Relaxed structures: Pt8LiCu23

A second Li atom was put on Cu sites at different distances from the first, in Li-doped PtCu3. All runs used one cell of 32 atoms, in which the atoms and the lattice relaxed.

Pt8LiCu23 (P4/mmm), relaxed in r2SCAN:
{"group": "P4/mmm", "cell": {"a": 7.358, "c": 7.379}, "sites": [["Cu", "1b", 0, 0, 0.5], ["Cu", "1c", 0.5, 0.5, 0], ["Cu", "1d", 0.5, 0.5, 0.5], ["Cu", "2e", 0, 0.5, 0.5], ["Cu", "2f", 0, 0.5, 0], ["Cu", "8s", 0, 0.2518, 0.2512], ["Cu", "8t", 0.25, 0.5, 0.2495], ["Li", "1a", 0, 0, 0], ["Pt", "4j", 0.2485, 0.2485, 0], ["Pt", "4k", 0.2503, 0.2503, 0.5]]}

Pt8LiCu23 (P4/mmm), relaxed in PBEsol:
{"group": "P4/mmm", "cell": {"a": 7.326, "c": 7.34}, "sites": [["Cu", "1b", 0, 0, 0.5], ["Cu", "1c", 0.5, 0.5, 0], ["Cu", "1d", 0.5, 0.5, 0.5], ["Cu", "2e", 0, 0.5, 0.5], ["Cu", "2f", 0, 0.5, 0], ["Cu", "8s", 0, 0.2515, 0.251], ["Cu", "8t", 0.25, 0.5, 0.2496], ["Li", "1a", 0, 0, 0], ["Pt", "4j", 0.2487, 0.2487, 0], ["Pt", "4k", 0.2502, 0.2502, 0.5]]}

Pt8LiCu23 (P4/mmm), relaxed in r2SCAN+D3(BJ)-ATM:
{"group": "P4/mmm", "cell": {"a": 7.337, "c": 7.362}, "sites": [["Cu", "1b", 0, 0, 0.5], ["Cu", "1c", 0.5, 0.5, 0], ["Cu", "1d", 0.5, 0.5, 0.5], ["Cu", "2e", 0, 0.5, 0.5], ["Cu", "2f", 0, 0.5, 0], ["Cu", "8s", 0, 0.2516, 0.2512], ["Cu", "8t", 0.25, 0.5, 0.2494], ["Li", "1a", 0, 0, 0], ["Pt", "4j", 0.2483, 0.2483, 0], ["Pt", "4k", 0.2504, 0.2504, 0.5]]}

Pt4LiCu11 (Amm2), close pair, relaxed in r2SCAN:
{"group": "Amm2", "cell": {"a": 7.359, "b": 10.415, "c": 10.421}, "sites": [["Cu", "4c", 0.2496, 0, 0.2496], ["Cu", "4c", 0.2553, 0, 0.7486], ["Cu", "4d", 0, 0.124, 0.3748], ["Cu", "4d", 0, 0.1247, 0.1263], ["Cu", "4d", 0, 0.1251, 0.6235], ["Cu", "4e", 0.5, 0.1251, 0.8753], ["Cu", "4e", 0.5, 0.1251, 0.1253], ["Cu", "4e", 0.5, 0.1251, 0.3746], ["Cu", "4e", 0.5, 0.1255, 0.6247], ["Cu", "8f", 0.2516, 0.2498, 0.5008], ["Li", "4d", 0, 0.1267, 0.8753], ["Pt", "4c", 0.2484, 0, 0.9991], ["Pt", "4c", 0.2506, 0, 0.4995], ["Pt", "8f", 0.2487, 0.2493, 0.7508]]}

Pt4LiCu11 (Amm2), close pair, relaxed in PBEsol:
{"group": "Amm2", "cell": {"a": 7.33, "b": 10.363, "c": 10.369}, "sites": [["Cu", "4c", 0.2454, 0, 0.7489], ["Cu", "4c", 0.2504, 0, 0.2497], ["Cu", "4d", 0, 0.1251, 0.8752], ["Cu", "4d", 0, 0.1251, 0.1252], ["Cu", "4d", 0, 0.1251, 0.3747], ["Cu", "4d", 0, 0.1254, 0.6247], ["Cu", "4e", 0.5, 0.1242, 0.3749], ["Cu", "4e", 0.5, 0.1247, 0.1261], ["Cu", "4e", 0.5, 0.1251, 0.6237], ["Cu", "8f", 0.2487, 0.2499, 0.5006], ["Li", "4e", 0.5, 0.1266, 0.8753], ["Pt", "4c", 0.2496, 0, 0.4996], ["Pt", "4c", 0.2513, 0, 0.9993], ["Pt", "8f", 0.2511, 0.2494, 0.7507]]}

Pt4LiCu11 (Amm2), close pair, relaxed in r2SCAN+D3(BJ)-ATM:
{"group": "Amm2", "cell": {"a": 7.336, "b": 10.388, "c": 10.393}, "sites": [["Cu", "4c", 0.2496, 0, 0.2495], ["Cu", "4c", 0.2549, 0, 0.7486], ["Cu", "4d", 0, 0.1241, 0.3749], ["Cu", "4d", 0, 0.1248, 0.1262], ["Cu", "4d", 0, 0.125, 0.6236], ["Cu", "4e", 0.5, 0.125, 0.1252], ["Cu", "4e", 0.5, 0.125, 0.8753], ["Cu", "4e", 0.5, 0.1252, 0.3746], ["Cu", "4e", 0.5, 0.1255, 0.6248], ["Cu", "8f", 0.2514, 0.2498, 0.5008], ["Li", "4d", 0, 0.1267, 0.8753], ["Pt", "4c", 0.2479, 0, 0.9989], ["Pt", "4c", 0.2506, 0, 0.4995], ["Pt", "8f", 0.2486, 0.2492, 0.751]]}

Pt4LiCu11 (Pmmm), middle pair, relaxed in r2SCAN:
{"group": "Pmmm", "cell": {"a": 3.681, "b": 7.345, "c": 7.383}, "sites": [["Cu", "1b", 0.5, 0, 0], ["Cu", "1d", 0.5, 0, 0.5], ["Cu", "1h", 0.5, 0.5, 0.5], ["Cu", "2q", 0, 0, 0.2494], ["Cu", "2r", 0, 0.5, 0.252], ["Cu", "4v", 0.5, 0.2485, 0.2506], ["Li", "1f", 0.5, 0.5, 0], ["Pt", "2m", 0, 0.2523, 0], ["Pt", "2n", 0, 0.2495, 0.5]]}

Pt4LiCu11 (Pmmm), middle pair, relaxed in PBEsol:
{"group": "Pmmm", "cell": {"a": 3.666, "b": 7.313, "c": 7.342}, "sites": [["Cu", "1b", 0.5, 0, 0], ["Cu", "1d", 0.5, 0, 0.5], ["Cu", "1h", 0.5, 0.5, 0.5], ["Cu", "2q", 0, 0, 0.2495], ["Cu", "2r", 0, 0.5, 0.2516], ["Cu", "4v", 0.5, 0.2488, 0.2505], ["Li", "1f", 0.5, 0.5, 0], ["Pt", "2m", 0, 0.252, 0], ["Pt", "2n", 0, 0.2496, 0.5]]}

Pt4LiCu11 (Pmmm), middle pair, relaxed in r2SCAN+D3(BJ)-ATM:
{"group": "Pmmm", "cell": {"a": 3.67, "b": 7.321, "c": 7.367}, "sites": [["Cu", "1b", 0.5, 0, 0], ["Cu", "1d", 0.5, 0, 0.5], ["Cu", "1h", 0.5, 0.5, 0.5], ["Cu", "2q", 0, 0, 0.2493], ["Cu", "2r", 0, 0.5, 0.252], ["Cu", "4v", 0.5, 0.2486, 0.2506], ["Li", "1f", 0.5, 0.5, 0], ["Pt", "2m", 0, 0.2527, 0], ["Pt", "2n", 0, 0.2494, 0.5]]}

Pt4LiCu11 (Ama2), far pair, relaxed in r2SCAN:
{"group": "Ama2", "cell": {"a": 7.351, "b": 10.419, "c": 10.425}, "sites": [["Cu", "4a", 0, 0, 0.2494], ["Cu", "4a", 0, 0, 0.7488], ["Cu", "4b", 0.25, 0.1246, 0.1268], ["Cu", "4b", 0.25, 0.1252, 0.3748], ["Cu", "4b", 0.25, 0.1252, 0.6236], ["Cu", "4b", 0.25, 0.3735, 0.3751], ["Cu", "4b", 0.25, 0.3747, 0.1251], ["Cu", "4b", 0.25, 0.3751, 0.6247], ["Cu", "4b", 0.25, 0.3765, 0.8748], ["Cu", "8c", 0.0018, 0.2497, 0.5009], ["Li", "4b", 0.25, 0.1249, 0.8752], ["Pt", "4a", 0, 0, 0.4997], ["Pt", "4a", 0, 0, 0.9983], ["Pt", "8c", 0.0018, 0.2494, 0.751]]}

Pt4LiCu11 (Ama2), far pair, relaxed in PBEsol:
{"group": "Ama2", "cell": {"a": 7.321, "b": 10.368, "c": 10.373}, "sites": [["Cu", "4a", 0, 0, 0.2495], ["Cu", "4a", 0, 0, 0.749], ["Cu", "4b", 0.25, 0.1247, 0.1264], ["Cu", "4b", 0.25, 0.1252, 0.3749], ["Cu", "4b", 0.25, 0.1252, 0.6239], ["Cu", "4b", 0.25, 0.3738, 0.3751], ["Cu", "4b", 0.25, 0.3747, 0.1251], ["Cu", "4b", 0.25, 0.3751, 0.6247], ["Cu", "4b", 0.25, 0.3762, 0.8748], ["Cu", "8c", 0.0015, 0.2497, 0.5008], ["Li", "4b", 0.25, 0.1249, 0.8752], ["Pt", "4a", 0, 0, 0.4997], ["Pt", "4a", 0, 0, 0.9985], ["Pt", "8c", 0.0015, 0.2495, 0.7508]]}

Pt4LiCu11 (Ama2), far pair, relaxed in r2SCAN+D3(BJ)-ATM:
{"group": "Ama2", "cell": {"a": 7.328, "b": 10.392, "c": 10.398}, "sites": [["Cu", "4a", 0, 0, 0.2493], ["Cu", "4a", 0, 0, 0.7488], ["Cu", "4b", 0.25, 0.1247, 0.1267], ["Cu", "4b", 0.25, 0.1251, 0.6237], ["Cu", "4b", 0.25, 0.1252, 0.3748], ["Cu", "4b", 0.25, 0.3736, 0.375], ["Cu", "4b", 0.25, 0.3746, 0.1251], ["Cu", "4b", 0.25, 0.3752, 0.6247], ["Cu", "4b", 0.25, 0.3764, 0.8749], ["Cu", "8c", 0.0016, 0.2497, 0.5009], ["Li", "4b", 0.25, 0.1249, 0.8753], ["Pt", "4a", 0, 0, 0.4996], ["Pt", "4a", 0, 0, 0.9982], ["Pt", "8c", 0.002, 0.2494, 0.7511]]}
